Relaxed structures: La3ZnO6

In La3ZnO6, one Zn atom in 4 was replaced by Al or Ga. All runs used one cell of 40 atoms, in which the atoms and the lattice relaxed.

La3ZnO6 (Cmc21), relaxed in r2SCAN+SOC:
{"group": "Cmc2_1", "cell": {"a": 9.429, "b": 11.808, "c": 5.689}, "sites": [["La", "4a", 0, 0.107, 0.5005], ["La", "8b", 0.1942, 0.3907, 0.5404], ["O", "4a", 0, 0.2856, 0.7409], ["O", "4a", 0, 0.4604, 0.2179], ["O", "8b", 0.1552, 0.2385, 0.2522], ["O", "8b", 0.1585, 0.0112, 0.7737], ["Zn", "4a", 0, 0.3092, 0.0729]]}

La3ZnO6 (Cmc21), relaxed in HSE06:
{"group": "Cmc2_1", "cell": {"a": 9.5, "b": 11.638, "c": 5.739}, "sites": [["La", "4a", 0, 0.1058, 0.504], ["La", "8b", 0.1969, 0.391, 0.4606], ["O", "4a", 0, 0.2939, 0.259], ["O", "4a", 0, 0.4584, 0.7706], ["O", "8b", 0.1555, 0.2393, 0.748], ["O", "8b", 0.1563, 0.0121, 0.2287], ["Zn", "4a", 0, 0.3087, 0.9271]]}

Al substituting for Zn in La3ZnO6 (Cmc21), 1 in 4, relaxed in r2SCAN:
40
Lattice="-9.4342 0 0 -4.7171 -5.9067 5.6765 4.7171 5.8933 5.6626" pbc="T T T"
O -4.717 -0.473 1.25
O -7.933 -0.131 1.566
O -1.501 -0.131 1.566
La 0 1.248 2.839
La -6.537 -1.289 3.078
La -2.897 -1.289 3.078
Zn -4.717 2.258 3.242
O -4.717 0.474 4.048
O 0 3.362 4.196
O -10.898 -2.816 4.264
O -7.971 -2.816 4.264
O -6.199 3.081 4.254
O -3.235 3.081 4.254
O -4.717 -2.519 4.382
O -7.939 0.134 4.387
O -1.495 0.134 4.387
La -9.434 -1.267 5.677
La -4.717 4.633 5.674
La -11.262 -4.614 5.899
La -7.606 -4.614 5.899
La -6.546 1.284 5.903
La -2.888 1.284 5.903
Al -4.717 -2.284 6.139
Zn 0 3.636 6.085
O -4.717 -0.606 6.774
O -9.434 -3.359 7.031
O -6.091 -3.052 6.988
O -3.343 -3.052 6.988
O -4.717 2.519 7.022
O -1.459 2.804 7.121
O 1.459 2.804 7.121
O -7.935 -0.139 7.228
O -1.499 -0.139 7.228
La 0 1.254 8.525
La -6.551 -1.299 8.745
La -2.883 -1.299 8.745
Zn -4.717 2.237 8.911
O -4.717 0.449 9.734
O -7.94 0.121 10.062
O -1.494 0.121 10.062

Al substituting for Zn in La3ZnO6 (Cmc21), 1 in 4, relaxed in PBEsol:
40
Lattice="-9.3571 0 0 -4.6786 -5.8612 5.626 4.6786 5.8489 5.6133" pbc="T T T"
O -4.679 -0.445 1.246
O -7.87 -0.124 1.546
O -1.487 -0.124 1.546
La 0 1.242 2.81
La -6.48 -1.278 3.046
La -2.877 -1.278 3.046
Zn -4.679 2.234 3.215
O -4.679 0.444 4.016
O 0 3.328 4.146
O -10.819 -2.787 4.24
O -7.895 -2.787 4.24
O -6.157 3.063 4.231
O -3.2 3.063 4.231
O -4.679 -2.509 4.32
O -7.875 0.129 4.342
O -1.482 0.129 4.342
La -9.357 -1.26 5.622
La -4.679 4.596 5.619
La -11.164 -4.581 5.844
La -7.551 -4.581 5.844
La -6.49 1.275 5.849
La -2.868 1.275 5.849
Zn 0 3.615 6.032
Al -4.679 -2.262 6.081
O -4.679 -0.581 6.725
O -6.053 -3.033 6.94
O -3.304 -3.033 6.94
O -4.679 2.504 6.949
O -9.357 -3.325 6.957
O -1.457 2.777 7.069
O 1.457 2.777 7.069
O -7.871 -0.133 7.16
O -1.486 -0.133 7.16
La 0 1.249 8.444
La -6.495 -1.288 8.67
La -2.862 -1.288 8.67
Zn -4.679 2.215 8.836
O -4.679 0.424 9.659
O -7.878 0.119 9.969
O -1.48 0.119 9.969

Al substituting for Zn in La3ZnO6 (Cmc21), 1 in 4, relaxed in r2SCAN+SOC:
40
Lattice="-9.4192 0 0 -4.7096 -5.9048 5.6802 4.7096 5.894 5.669" pbc="T T T"
O -4.71 -0.476 1.254
O -7.922 -0.128 1.571
O -1.498 -0.128 1.571
La 0 1.251 2.841
La -6.528 -1.287 3.08
La -2.891 -1.287 3.08
Zn -4.71 2.264 3.244
O -4.71 0.476 4.04
O 0 3.368 4.206
O -10.873 -2.817 4.264
O -7.965 -2.817 4.264
O -6.188 3.079 4.258
O -3.231 3.079 4.258
O -4.71 -2.518 4.384
O -7.927 0.133 4.393
O -1.493 0.133 4.393
La -9.419 -1.265 5.686
La -4.71 4.636 5.684
La -11.249 -4.614 5.905
La -7.59 -4.614 5.905
La -6.538 1.282 5.907
La -2.881 1.282 5.907
Al -4.71 -2.281 6.142
Zn 0 3.636 6.094
O -4.71 -0.599 6.768
O -9.419 -3.364 7.037
O -6.084 -3.047 6.993
O -3.335 -3.047 6.993
O -4.71 2.516 7.028
O -1.456 2.807 7.129
O 1.456 2.807 7.129
O -7.923 -0.134 7.237
O -1.496 -0.134 7.237
La 0 1.256 8.54
La -6.541 -1.295 8.75
La -2.878 -1.295 8.75
Zn -4.71 2.236 8.916
O -4.71 0.448 9.736
O -7.926 0.119 10.074
O -1.493 0.119 10.074

Al substituting for Zn in La3ZnO6 (Cmc21), 1 in 4, relaxed in HSE06:
40
Lattice="-9.4678 0 0 -4.7339 -5.8552 5.6861 4.7339 5.8549 5.6856" pbc="T T T"
O -4.734 -0.487 1.309
O -7.971 -0.132 1.57
O -1.497 -0.132 1.57
La 0 1.22 2.837
La -6.582 -1.286 3.106
La -2.886 -1.286 3.106
Zn -4.734 2.266 3.264
O -4.734 0.514 4.209
O 0 3.431 4.23
O -10.938 -2.799 4.285
O -7.998 -2.799 4.285
O -6.231 3.06 4.252
O -3.237 3.06 4.252
O -4.734 -2.491 4.38
O -7.983 0.144 4.397
O -1.485 0.144 4.397
La -9.468 -1.244 5.677
La -4.734 4.61 5.7
La -11.329 -4.576 5.901
La -7.607 -4.576 5.901
La -6.582 1.294 5.926
La -2.886 1.294 5.926
Al -4.734 -2.27 6.136
Zn 0 3.619 6.121
O -4.734 -0.583 6.744
O -9.468 -3.404 7.042
O -6.106 -3.022 6.997
O -3.361 -3.022 6.997
O -4.734 2.501 7.018
O -7.974 -0.137 7.24
O -1.494 -0.137 7.24
O -1.468 2.807 7.159
O 1.468 2.807 7.159
La 0 1.243 8.532
La -6.599 -1.278 8.749
La -2.869 -1.278 8.749
Zn -4.734 2.25 8.923
O -4.734 0.427 9.735
O -7.969 0.121 10.081
O -1.498 0.121 10.081

Ga substituting for Zn in La3ZnO6 (Cmc21), 1 in 4, relaxed in r2SCAN:
40
Lattice="-9.4417 0 0 -4.7209 -5.9065 5.6822 4.7209 5.9051 5.6808" pbc="T T T"
O -4.721 -0.476 1.249
O -7.944 -0.13 1.563
O -1.498 -0.13 1.563
La 0 1.249 2.85
La -6.552 -1.288 3.069
La -2.89 -1.288 3.069
Zn -4.721 2.259 3.253
O -4.721 0.47 4.06
O 0 3.371 4.207
O -10.907 -2.814 4.273
O -7.977 -2.814 4.273
O -4.721 -2.535 4.31
O -6.196 3.091 4.271
O -3.245 3.091 4.271
O -7.945 0.136 4.394
O -1.497 0.136 4.394
La -9.442 -1.267 5.688
La -4.721 4.645 5.689
La -11.263 -4.621 5.905
La -7.62 -4.621 5.905
La -6.552 1.293 5.913
La -2.89 1.293 5.913
Ga -4.721 -2.256 6.131
Zn 0 3.643 6.099
O -4.721 -0.521 6.836
O -9.442 -3.364 7.045
O -6.145 -3.063 7.045
O -3.297 -3.063 7.045
O -4.721 2.536 7.044
O -1.462 2.811 7.13
O 1.462 2.811 7.13
O -7.94 -0.139 7.239
O -1.502 -0.139 7.239
La 0 1.255 8.527
La -6.562 -1.29 8.772
La -2.879 -1.29 8.772
Zn -4.721 2.251 8.933
O -4.721 0.471 9.774
O -7.947 0.135 10.081
O -1.495 0.135 10.081

Ga substituting for Zn in La3ZnO6 (Cmc21), 1 in 4, relaxed in PBEsol:
40
Lattice="-9.3653 0 0 -4.6827 -5.8603 5.6297 4.6827 5.8619 5.6315" pbc="T T T"
O -4.683 -0.448 1.243
O -7.881 -0.123 1.543
O -1.484 -0.123 1.543
La 0 1.244 2.82
La -6.496 -1.277 3.038
La -2.869 -1.277 3.038
Zn -4.683 2.236 3.225
O -4.683 0.443 4.028
O -10.829 -2.784 4.247
O -7.902 -2.784 4.247
O -6.155 3.075 4.246
O -3.211 3.075 4.246
O 0 3.335 4.158
O -4.683 -2.522 4.251
O -7.882 0.131 4.35
O -1.484 0.131 4.35
La -9.365 -1.26 5.632
La -4.683 4.609 5.634
La -11.167 -4.586 5.847
La -7.563 -4.586 5.847
La -6.497 1.286 5.858
La -2.868 1.286 5.858
Zn 0 3.624 6.046
Ga -4.683 -2.232 6.074
O -4.683 -0.495 6.788
O -9.365 -3.332 6.967
O -6.106 -3.042 6.995
O -3.259 -3.042 6.995
O -4.683 2.521 6.969
O -1.461 2.786 7.079
O 1.461 2.786 7.079
O -7.876 -0.132 7.169
O -1.489 -0.132 7.169
La 0 1.25 8.444
La -6.503 -1.275 8.696
La -2.862 -1.275 8.696
Zn -4.683 2.231 8.856
O -4.683 0.444 9.693
O -7.885 0.134 9.986
O -1.48 0.134 9.986

Ga substituting for Zn in La3ZnO6 (Cmc21), 1 in 4, relaxed in r2SCAN+SOC:
40
Lattice="-9.4269 0 0 -4.7134 -5.9055 5.6865 4.7134 5.9063 5.6872" pbc="T T T"
O -4.713 -0.48 1.255
O -7.932 -0.127 1.568
O -1.495 -0.127 1.568
La 0 1.252 2.852
La -6.544 -1.286 3.071
La -2.883 -1.286 3.071
Zn -4.713 2.265 3.256
O -4.713 0.474 4.055
O 0 3.376 4.216
O -10.883 -2.816 4.272
O -7.971 -2.816 4.272
O -4.713 -2.533 4.313
O -6.185 3.089 4.276
O -3.242 3.089 4.276
O -7.932 0.134 4.401
O -1.494 0.134 4.401
La -9.427 -1.265 5.696
La -4.713 4.649 5.699
La -11.25 -4.621 5.911
La -7.604 -4.621 5.911
La -6.543 1.291 5.918
La -2.883 1.291 5.918
Ga -4.713 -2.254 6.136
Zn 0 3.643 6.107
O -4.713 -0.515 6.833
O -9.427 -3.369 7.053
O -6.138 -3.058 7.05
O -3.289 -3.058 7.05
O -4.713 2.534 7.051
O -1.459 2.814 7.138
O 1.459 2.814 7.138
O -7.928 -0.134 7.248
O -1.499 -0.134 7.248
La 0 1.256 8.541
La -6.552 -1.286 8.778
La -2.875 -1.286 8.778
Zn -4.713 2.25 8.939
O -4.713 0.469 9.777
O -7.933 0.133 10.093
O -1.494 0.133 10.093

Ga substituting for Zn in La3ZnO6 (Cmc21), 1 in 4, relaxed in HSE06:
40
Lattice="-9.4719 0 0 -4.736 -5.8575 5.7061 4.736 5.8581 5.7067" pbc="T T T"
O -4.736 -0.487 1.291
O -7.979 -0.138 1.564
O -1.493 -0.138 1.564
La 0 1.219 2.85
La -6.6 -1.286 3.088
La -2.872 -1.286 3.088
Zn -4.736 2.264 3.27
O -4.736 0.552 4.218
O 0 3.425 4.233
O -10.945 -2.8 4.296
O -7.999 -2.8 4.296
O -4.736 -2.45 4.327
O -6.227 3.06 4.272
O -3.245 3.06 4.272
O -7.985 0.138 4.41
O -1.487 0.138 4.41
La -9.472 -1.246 5.693
La -4.736 4.612 5.711
La -11.323 -4.593 5.919
La -7.62 -4.593 5.919
La -6.582 1.286 5.95
La -2.89 1.286 5.95
Zn 0 3.613 6.133
Ga -4.736 -2.238 6.159
O -4.736 -0.521 6.891
O -9.472 -3.424 7.076
O -6.16 -3.047 7.066
O -3.312 -3.047 7.066
O -4.736 2.511 7.053
O -1.47 2.797 7.176
O 1.47 2.797 7.176
O -7.981 -0.149 7.261
O -1.491 -0.149 7.261
La 0 1.233 8.54
La -6.594 -1.273 8.786
La -2.878 -1.273 8.786
Zn -4.736 2.253 8.957
O -4.736 0.461 9.82
O -7.977 0.124 10.111
O -1.495 0.124 10.111
